Relaxed structures: WIrO4

Films of WIrO4 with (010) faces were cut to different thicknesses. Each has the bulk's composition, and bare surfaces. Indices refer to the conventional cell of the ordered crystal (Cmmm). On the tetragonal axes of the simpler crystal in which W and Ir aren't told apart, (010) is of the type {110}. The in-plane lattice was held at the bulk's, and all atoms relaxed.

WIrO4 (Cmmm), relaxed in LDA (VASP):
{"group": "Cmmm", "cell": {"a": 6.497, "b": 6.639, "c": 3.006}, "sites": [["Ir", "2a", 0, 0, 0], ["O", "4h", 0.2041, 0, 0.5], ["O", "4i", 0, 0.3004, 0], ["W", "2c", 0, 0.5, 0.5]]}

The (010) surface of WIrO4 (Cmmm), 6.6 Å film, relaxed in LDA (VASP):
12
Lattice="6.4971 0 0 0 3.0061 0 0 0 18.9678" pbc="T T F"
O 0 0 6.505
W 0 1.503 7.722
O 1.937 1.503 7.784
O 4.56 1.503 7.784
Ir 3.249 0 7.868
O 0 0 9.037
O 3.249 0 9.931
Ir 0 0 11.1
O 1.312 1.503 11.183
W 3.249 1.503 11.246
O 5.185 1.503 11.183
O 3.249 0 12.463

The (010) surface of WIrO4 (Cmmm), 9.9 Å film, relaxed in LDA (VASP):
18
Lattice="6.4971 0 0 0 3.0061 0 0 0 22.2809" pbc="T T F"
O 0 0 6.613
Ir 3.249 0 7.845
W 0 1.503 7.789
O 1.929 1.503 7.786
O 4.568 1.503 7.786
O 0 0 9.145
O 3.249 0 9.847
Ir 0 0 11.14
O 1.327 1.503 11.14
W 3.249 1.503 11.14
O 5.171 1.503 11.14
O 3.249 0 12.434
O 0 0 13.136
Ir 3.249 0 14.436
W 0 1.503 14.492
O 1.929 1.503 14.495
O 4.568 1.503 14.495
O 0 0 15.668

The (010) surface of WIrO4 (Cmmm), 13.3 Å film, relaxed in LDA (VASP):
24
Lattice="6.4971 0 0 0 3.0061 0 0 0 25.594" pbc="T T F"
O 0 0 6.583
W 0 1.503 7.745
Ir 3.249 0 7.848
O 1.929 1.503 7.78
O 4.568 1.503 7.78
O 0 0 9.098
O 3.249 0 9.896
Ir 0 0 11.103
O 1.325 1.503 11.117
O 5.172 1.503 11.117
W 3.249 1.503 11.17
O 3.249 0 12.512
O 0 0 13.082
W 0 1.503 14.424
Ir 3.249 0 14.491
O 1.923 1.503 14.477
O 4.574 1.503 14.477
O 0 0 15.698
O 3.249 0 16.496
Ir 0 0 17.746
O 1.319 1.503 17.814
W 3.249 1.503 17.849
O 5.178 1.503 17.814
O 3.249 0 19.011
